Relaxed structures: C4H5BrClN3

Biaxial strain was applied to C4H5BrClN3 in the (001) plane. Positive strain is tensile. The atoms and the rest of the lattice relaxed, so that the only stress is the imposed one.

C4H5BrClN3 (P-1), relaxed in HSE06+D3 (VASP):
{"group": "P-1", "cell": {"a": 5.887, "b": 7.332, "c": 8.434, "alpha": 89.85, "beta": 77.11, "gamma": 75.48}, "sites": [["Br", "2i", 0.3133, 0.9884, 0.717], ["C", "2i", 0.0113, 0.1499, 0.7188], ["C", "2i", 0.0419, 0.7534, 0.4168], ["C", "2i", 0.1716, 0.8258, 0.1443], ["C", "2i", 0.4326, 0.6236, 0.2799], ["Cl", "2i", 0.1979, 0.2901, 0.1358], ["H", "2i", 0.093, 0.2339, 0.4694], ["H", "2i", 0.1556, 0.8929, 0.0319], ["H", "2i", 0.2103, 0.5034, 0.8208], ["H", "2i", 0.3173, 0.5443, 0.618], ["H", "2i", 0.468, 0.2935, 0.9574], ["N", "2i", 0.257, 0.6439, 0.4161], ["N", "2i", 0.3499, 0.4814, 0.7219], ["N", "2i", 0.3881, 0.7137, 0.1455]]}

C4H5BrClN3 (P-1), relaxed in rVV10 (our DFT code):
{"group": "P-1", "cell": {"a": 5.852, "b": 7.176, "c": 8.351, "alpha": 91.71, "beta": 102.1, "gamma": 104.8}, "sites": [["Br", "2i", 0.3369, 0.0257, 0.2791], ["C", "2i", 0.0267, 0.2373, 0.5806], ["C", "2i", 0.0267, 0.8584, 0.2819], ["C", "2i", 0.1585, 0.1687, 0.8569], ["C", "2i", 0.426, 0.3718, 0.718], ["Cl", "2i", 0.1951, 0.7136, 0.8615], ["H", "2i", 0.1104, 0.7765, 0.5338], ["H", "2i", 0.1417, 0.1041, 0.9711], ["H", "2i", 0.2099, 0.4985, 0.1801], ["H", "2i", 0.3156, 0.4567, 0.3849], ["H", "2i", 0.4742, 0.7094, 0.042], ["N", "2i", 0.247, 0.3494, 0.5804], ["N", "2i", 0.3511, 0.523, 0.2809], ["N", "2i", 0.3799, 0.2829, 0.8552]]}

C4H5BrClN3 (P-1), relaxed in r2SCAN+rVV10 (our DFT code):
{"group": "P-1", "cell": {"a": 5.818, "b": 7.136, "c": 8.284, "alpha": 91.61, "beta": 101.99, "gamma": 103.71}, "sites": [["Br", "2i", 0.326, 0.0192, 0.2818], ["C", "2i", 0.0211, 0.8543, 0.2815], ["C", "2i", 0.0323, 0.2427, 0.5815], ["C", "2i", 0.1616, 0.1705, 0.8579], ["C", "2i", 0.4255, 0.3741, 0.7206], ["Cl", "2i", 0.1925, 0.7128, 0.8659], ["H", "2i", 0.1033, 0.7704, 0.5335], ["H", "2i", 0.1443, 0.1039, 0.9715], ["H", "2i", 0.2156, 0.5015, 0.1749], ["H", "2i", 0.3173, 0.4557, 0.3798], ["H", "2i", 0.4743, 0.7098, 0.0402], ["N", "2i", 0.2499, 0.3541, 0.5825], ["N", "2i", 0.3538, 0.521, 0.2761], ["N", "2i", 0.3799, 0.284, 0.8571]]}

C4H5BrClN3 (P-1), +1.5% biaxial strain in the (001) plane, relaxed in HSE06+D3 (VASP):
{"group": "P-1", "cell": {"a": 5.955, "b": 7.427, "c": 8.343, "alpha": 90.2, "beta": 102.85, "gamma": 104.56}, "sites": [["Br", "2i", 0.3044, 0.0061, 0.2854], ["C", "2i", 0.0048, 0.8469, 0.2811], ["C", "2i", 0.0479, 0.2499, 0.5828], ["C", "2i", 0.1764, 0.1754, 0.857], ["C", "2i", 0.4347, 0.3769, 0.7218], ["Cl", "2i", 0.1969, 0.709, 0.8617], ["H", "2i", 0.0857, 0.7619, 0.5321], ["H", "2i", 0.1606, 0.1073, 0.9695], ["H", "2i", 0.2119, 0.4992, 0.1759], ["H", "2i", 0.3179, 0.4562, 0.38], ["H", "2i", 0.4664, 0.7074, 0.0398], ["N", "2i", 0.2609, 0.3579, 0.5842], ["N", "2i", 0.3502, 0.5187, 0.2755], ["N", "2i", 0.3909, 0.2862, 0.8565]]}

C4H5BrClN3 (P-1), +1.5% biaxial strain in the (001) plane, relaxed in rVV10 (our DFT code):
{"group": "P-1", "cell": {"a": 5.942, "b": 7.284, "c": 8.225, "alpha": 92.12, "beta": 101.83, "gamma": 104.81}, "sites": [["Br", "2i", 0.3263, 0.019, 0.2812], ["C", "2i", 0.0191, 0.8549, 0.2813], ["C", "2i", 0.0343, 0.2417, 0.5807], ["C", "2i", 0.1631, 0.1683, 0.8586], ["C", "2i", 0.4277, 0.3717, 0.7205], ["Cl", "2i", 0.1947, 0.7134, 0.8596], ["H", "2i", 0.1002, 0.7701, 0.535], ["H", "2i", 0.1464, 0.1015, 0.9728], ["H", "2i", 0.2137, 0.5031, 0.1755], ["H", "2i", 0.317, 0.4574, 0.3819], ["H", "2i", 0.4743, 0.713, 0.0386], ["N", "2i", 0.2518, 0.3519, 0.5815], ["N", "2i", 0.3526, 0.5234, 0.277], ["N", "2i", 0.3818, 0.2809, 0.858]]}

C4H5BrClN3 (P-1), +1.5% biaxial strain in the (001) plane, relaxed in r2SCAN+D3(BJ) (our DFT code):
{"group": "P-1", "cell": {"a": 5.914, "b": 7.289, "c": 8.237, "alpha": 91.12, "beta": 102.08, "gamma": 103.83}, "sites": [["Br", "2i", 0.3123, 0.0118, 0.2848], ["C", "2i", 0.0107, 0.8507, 0.2812], ["C", "2i", 0.0429, 0.2474, 0.5819], ["C", "2i", 0.1691, 0.1702, 0.8587], ["C", "2i", 0.4296, 0.3744, 0.7228], ["Cl", "2i", 0.1928, 0.7101, 0.8641], ["H", "2i", 0.0899, 0.7637, 0.5337], ["H", "2i", 0.1518, 0.1013, 0.9716], ["H", "2i", 0.2177, 0.5049, 0.1714], ["H", "2i", 0.3182, 0.4562, 0.3769], ["H", "2i", 0.4724, 0.7126, 0.0377], ["N", "2i", 0.2572, 0.3568, 0.5839], ["N", "2i", 0.3537, 0.5209, 0.2727], ["N", "2i", 0.3842, 0.2821, 0.8588]]}

C4H5BrClN3 (P-1), +1.5% biaxial strain in the (001) plane, relaxed in r2SCAN+rVV10 (our DFT code):
{"group": "P-1", "cell": {"a": 5.899, "b": 7.245, "c": 8.186, "alpha": 91.68, "beta": 101.79, "gamma": 103.58}, "sites": [["Br", "2i", 0.3145, 0.0121, 0.2845], ["C", "2i", 0.0127, 0.8504, 0.281], ["C", "2i", 0.0411, 0.2476, 0.5817], ["C", "2i", 0.1667, 0.1707, 0.8596], ["C", "2i", 0.4279, 0.3747, 0.7233], ["Cl", "2i", 0.1917, 0.7115, 0.8647], ["H", "2i", 0.0918, 0.7636, 0.5345], ["H", "2i", 0.1491, 0.102, 0.9731], ["H", "2i", 0.219, 0.5055, 0.1701], ["H", "2i", 0.3184, 0.4561, 0.3765], ["H", "2i", 0.4741, 0.7125, 0.0368], ["N", "2i", 0.2558, 0.3571, 0.5838], ["N", "2i", 0.3548, 0.5207, 0.2719], ["N", "2i", 0.3822, 0.2827, 0.8598]]}

C4H5BrClN3 (P-1), +3% biaxial strain in the (001) plane, relaxed in HSE06+D3 (VASP):
{"group": "P-1", "cell": {"a": 6.043, "b": 7.536, "c": 8.229, "alpha": 90.37, "beta": 102.95, "gamma": 104.56}, "sites": [["Br", "2i", 0.2959, 0.9979, 0.2896], ["C", "2i", 0.0012, 0.1582, 0.7186], ["C", "2i", 0.0539, 0.2554, 0.582], ["C", "2i", 0.1795, 0.1774, 0.8586], ["C", "2i", 0.4355, 0.378, 0.7244], ["Cl", "2i", 0.1934, 0.7082, 0.8617], ["H", "2i", 0.0777, 0.7546, 0.5346], ["H", "2i", 0.1633, 0.1082, 0.9715], ["H", "2i", 0.2158, 0.503, 0.1702], ["H", "2i", 0.3194, 0.4569, 0.3766], ["H", "2i", 0.4667, 0.7089, 0.036], ["N", "2i", 0.2645, 0.3614, 0.5848], ["N", "2i", 0.352, 0.5186, 0.2711], ["N", "2i", 0.3917, 0.2864, 0.8596]]}

C4H5BrClN3 (P-1), +3% biaxial strain in the (001) plane, relaxed in rVV10 (our DFT code):
{"group": "P-1", "cell": {"a": 6.03, "b": 7.391, "c": 8.11, "alpha": 92.4, "beta": 101.62, "gamma": 104.81}, "sites": [["Br", "2i", 0.3158, 0.0122, 0.2844], ["C", "2i", 0.0115, 0.8515, 0.2812], ["C", "2i", 0.042, 0.2467, 0.5808], ["C", "2i", 0.1678, 0.1675, 0.8597], ["C", "2i", 0.4296, 0.3717, 0.7229], ["Cl", "2i", 0.1934, 0.7124, 0.8591], ["H", "2i", 0.0903, 0.7629, 0.536], ["H", "2i", 0.1509, 0.0981, 0.9735], ["H", "2i", 0.2174, 0.5081, 0.1709], ["H", "2i", 0.3181, 0.4582, 0.3788], ["H", "2i", 0.4742, 0.7168, 0.0357], ["N", "2i", 0.2567, 0.3549, 0.5825], ["N", "2i", 0.3538, 0.5238, 0.2731], ["N", "2i", 0.3837, 0.2787, 0.8602]]}

C4H5BrClN3 (P-1), +3% biaxial strain in the (001) plane, relaxed in r2SCAN+D3(BJ) (our DFT code):
{"group": "P-1", "cell": {"a": 6.001, "b": 7.395, "c": 8.118, "alpha": 91.37, "beta": 101.97, "gamma": 103.83}, "sites": [["Br", "2i", 0.3023, 0.0042, 0.2894], ["C", "2i", 0.0033, 0.8462, 0.2816], ["C", "2i", 0.0506, 0.2533, 0.5815], ["C", "2i", 0.1732, 0.1707, 0.8598], ["C", "2i", 0.4315, 0.3753, 0.7257], ["Cl", "2i", 0.19, 0.7092, 0.8645], ["H", "2i", 0.0799, 0.7554, 0.5356], ["H", "2i", 0.1554, 0.0994, 0.9725], ["H", "2i", 0.2211, 0.5095, 0.1656], ["H", "2i", 0.3187, 0.4566, 0.373], ["H", "2i", 0.4723, 0.7155, 0.0344], ["N", "2i", 0.2623, 0.3608, 0.585], ["N", "2i", 0.3547, 0.5206, 0.2677], ["N", "2i", 0.3859, 0.2809, 0.8615]]}

C4H5BrClN3 (P-1), +3% biaxial strain in the (001) plane, relaxed in r2SCAN+rVV10 (our DFT code):
{"group": "P-1", "cell": {"a": 5.986, "b": 7.351, "c": 8.057, "alpha": 91.88, "beta": 101.62, "gamma": 103.58}, "sites": [["Br", "2i", 0.3052, 0.0041, 0.2891], ["C", "2i", 0.0061, 0.8456, 0.2812], ["C", "2i", 0.0485, 0.2538, 0.5814], ["C", "2i", 0.1698, 0.1713, 0.8612], ["C", "2i", 0.4292, 0.3758, 0.7266], ["Cl", "2i", 0.1883, 0.7103, 0.8657], ["H", "2i", 0.0817, 0.755, 0.5364], ["H", "2i", 0.1514, 0.1001, 0.9746], ["H", "2i", 0.2232, 0.5105, 0.1637], ["H", "2i", 0.3192, 0.4565, 0.3721], ["H", "2i", 0.4752, 0.7157, 0.0328], ["N", "2i", 0.2606, 0.3615, 0.5851], ["N", "2i", 0.3564, 0.5202, 0.2663], ["N", "2i", 0.3829, 0.2815, 0.8631]]}

C4H5BrClN3 (P-1), +4.5% biaxial strain in the (001) plane, relaxed in HSE06+D3 (VASP):
{"group": "P-1", "cell": {"a": 6.131, "b": 7.645, "c": 8.107, "alpha": 90.67, "beta": 102.87, "gamma": 104.56}, "sites": [["Br", "2i", 0.2866, 0.9913, 0.294], ["C", "2i", 0.0078, 0.1617, 0.7179], ["C", "2i", 0.0607, 0.2601, 0.5811], ["C", "2i", 0.1833, 0.1772, 0.8595], ["C", "2i", 0.4371, 0.3777, 0.7267], ["Cl", "2i", 0.1904, 0.7064, 0.8621], ["H", "2i", 0.069, 0.7475, 0.5368], ["H", "2i", 0.1665, 0.1063, 0.9723], ["H", "2i", 0.2193, 0.5085, 0.1649], ["H", "2i", 0.3201, 0.4584, 0.3732], ["H", "2i", 0.4667, 0.712, 0.0329], ["N", "2i", 0.2689, 0.3641, 0.5853], ["N", "2i", 0.353, 0.52, 0.2669], ["N", "2i", 0.3931, 0.2846, 0.8619]]}

C4H5BrClN3 (P-1), +4.5% biaxial strain in the (001) plane, relaxed in rVV10 (our DFT code):
{"group": "P-1", "cell": {"a": 6.118, "b": 7.499, "c": 7.995, "alpha": 92.59, "beta": 101.59, "gamma": 104.82}, "sites": [["Br", "2i", 0.306, 0.0045, 0.2894], ["C", "2i", 0.0041, 0.8472, 0.2816], ["C", "2i", 0.0495, 0.2524, 0.5804], ["C", "2i", 0.172, 0.1679, 0.8608], ["C", "2i", 0.4315, 0.3726, 0.7256], ["Cl", "2i", 0.1902, 0.7113, 0.86], ["H", "2i", 0.0807, 0.755, 0.5378], ["H", "2i", 0.1548, 0.0962, 0.9744], ["H", "2i", 0.2206, 0.5123, 0.1653], ["H", "2i", 0.3188, 0.4587, 0.3751], ["H", "2i", 0.474, 0.7195, 0.0325], ["N", "2i", 0.2617, 0.3589, 0.5835], ["N", "2i", 0.3547, 0.5234, 0.2682], ["N", "2i", 0.3855, 0.2775, 0.8628]]}

C4H5BrClN3 (P-1), +4.5% biaxial strain in the (001) plane, relaxed in r2SCAN+D3(BJ) (our DFT code):
{"group": "P-1", "cell": {"a": 6.089, "b": 7.503, "c": 8.005, "alpha": 91.61, "beta": 101.92, "gamma": 103.84}, "sites": [["Br", "2i", 0.2924, 0.9964, 0.2941], ["C", "2i", 0.0041, 0.1582, 0.7178], ["C", "2i", 0.058, 0.2589, 0.5809], ["C", "2i", 0.1777, 0.1713, 0.8608], ["C", "2i", 0.4337, 0.3758, 0.7281], ["Cl", "2i", 0.1865, 0.7078, 0.8658], ["H", "2i", 0.0705, 0.7477, 0.5374], ["H", "2i", 0.1596, 0.0981, 0.9732], ["H", "2i", 0.2238, 0.5142, 0.1605], ["H", "2i", 0.3192, 0.4575, 0.3695], ["H", "2i", 0.4715, 0.7181, 0.0315], ["N", "2i", 0.2673, 0.3644, 0.5858], ["N", "2i", 0.3552, 0.5209, 0.2633], ["N", "2i", 0.3881, 0.2798, 0.8638]]}

C4H5BrClN3 (P-1), +4.5% biaxial strain in the (001) plane, relaxed in r2SCAN+rVV10 (our DFT code):
{"group": "P-1", "cell": {"a": 6.074, "b": 7.458, "c": 7.956, "alpha": 92.03, "beta": 101.62, "gamma": 103.59}, "sites": [["Br", "2i", 0.2947, 0.9966, 0.2941], ["C", "2i", 0.0019, 0.1586, 0.7182], ["C", "2i", 0.0565, 0.2594, 0.581], ["C", "2i", 0.175, 0.1717, 0.862], ["C", "2i", 0.4319, 0.3764, 0.729], ["Cl", "2i", 0.1853, 0.7087, 0.8665], ["H", "2i", 0.0718, 0.7473, 0.5381], ["H", "2i", 0.1563, 0.0985, 0.9749], ["H", "2i", 0.2254, 0.5147, 0.1588], ["H", "2i", 0.3195, 0.4572, 0.3687], ["H", "2i", 0.474, 0.7182, 0.03], ["N", "2i", 0.2661, 0.3651, 0.586], ["N", "2i", 0.3565, 0.5203, 0.262], ["N", "2i", 0.3857, 0.2803, 0.8653]]}

C4H5BrClN3 (P-1), +4.5% biaxial strain in the (001) plane, other dimensions held, relaxed in HSE06+D3 (VASP):
{"group": "P-1", "cell": {"a": 6.132, "b": 7.648, "c": 8.499, "alpha": 90.11, "beta": 103.32, "gamma": 104.57}, "sites": [["Br", "2i", 0.2741, 0.9943, 0.288], ["C", "2i", 0.0189, 0.1589, 0.7184], ["C", "2i", 0.0676, 0.2548, 0.5851], ["C", "2i", 0.1975, 0.178, 0.8532], ["C", "2i", 0.4453, 0.3772, 0.7212], ["Cl", "2i", 0.1974, 0.7019, 0.8635], ["H", "2i", 0.0648, 0.7558, 0.5272], ["H", "2i", 0.1837, 0.1088, 0.9627], ["H", "2i", 0.2098, 0.5002, 0.1791], ["H", "2i", 0.3196, 0.4576, 0.3791], ["H", "2i", 0.4543, 0.7061, 0.0443], ["N", "2i", 0.2742, 0.3598, 0.5862], ["N", "2i", 0.3466, 0.5194, 0.2764], ["N", "2i", 0.4058, 0.2864, 0.8528]]}

C4H5BrClN3 (P-1), +4.5% biaxial strain in the (001) plane, other dimensions held, relaxed in rVV10 (our DFT code):
{"group": "P-1", "cell": {"a": 6.118, "b": 7.5, "c": 8.37, "alpha": 91.77, "beta": 102.66, "gamma": 104.81}, "sites": [["Br", "2i", 0.2945, 0.0042, 0.283], ["C", "2i", 0.0063, 0.1529, 0.7197], ["C", "2i", 0.0548, 0.2483, 0.5838], ["C", "2i", 0.1871, 0.1721, 0.8563], ["C", "2i", 0.4399, 0.374, 0.721], ["Cl", "2i", 0.1991, 0.7132, 0.8548], ["H", "2i", 0.079, 0.7628, 0.5298], ["H", "2i", 0.1736, 0.1029, 0.9674], ["H", "2i", 0.2097, 0.5004, 0.1779], ["H", "2i", 0.3188, 0.4567, 0.3808], ["H", "2i", 0.4592, 0.7115, 0.0414], ["N", "2i", 0.2658, 0.3551, 0.5841], ["N", "2i", 0.3481, 0.5208, 0.2769], ["N", "2i", 0.3995, 0.2824, 0.8555]]}

C4H5BrClN3 (P-1), +4.5% biaxial strain in the (001) plane, other dimensions held, relaxed in r2SCAN+D3(BJ) (our DFT code):
{"group": "P-1", "cell": {"a": 6.088, "b": 7.505, "c": 8.357, "alpha": 91.19, "beta": 102.64, "gamma": 103.84}, "sites": [["Br", "2i", 0.2807, 0.9991, 0.2882], ["C", "2i", 0.0144, 0.156, 0.7184], ["C", "2i", 0.0639, 0.2531, 0.5841], ["C", "2i", 0.1919, 0.1736, 0.8557], ["C", "2i", 0.4416, 0.3758, 0.7233], ["Cl", "2i", 0.1944, 0.7049, 0.8627], ["H", "2i", 0.0677, 0.757, 0.5296], ["H", "2i", 0.1768, 0.1029, 0.9655], ["H", "2i", 0.2139, 0.5041, 0.1728], ["H", "2i", 0.3187, 0.4564, 0.3749], ["H", "2i", 0.4583, 0.7107, 0.0406], ["N", "2i", 0.2718, 0.3595, 0.5862], ["N", "2i", 0.3488, 0.5197, 0.2719], ["N", "2i", 0.4009, 0.2831, 0.8561]]}

C4H5BrClN3 (P-1), +4.5% biaxial strain in the (001) plane, other dimensions held, relaxed in r2SCAN+rVV10 (our DFT code):
{"group": "P-1", "cell": {"a": 6.073, "b": 7.46, "c": 8.299, "alpha": 91.62, "beta": 102.47, "gamma": 103.59}, "sites": [["Br", "2i", 0.286, 0.9994, 0.2895], ["C", "2i", 0.0095, 0.1563, 0.7179], ["C", "2i", 0.0599, 0.2537, 0.5833], ["C", "2i", 0.1864, 0.1734, 0.8563], ["C", "2i", 0.4377, 0.3758, 0.7242], ["Cl", "2i", 0.192, 0.7059, 0.8647], ["H", "2i", 0.0715, 0.7561, 0.5314], ["H", "2i", 0.1706, 0.1024, 0.9665], ["H", "2i", 0.2175, 0.5065, 0.1699], ["H", "2i", 0.3198, 0.4566, 0.373], ["H", "2i", 0.4628, 0.7121, 0.0393], ["N", "2i", 0.2684, 0.3602, 0.5861], ["N", "2i", 0.3518, 0.52, 0.2699], ["N", "2i", 0.396, 0.2827, 0.8574]]}
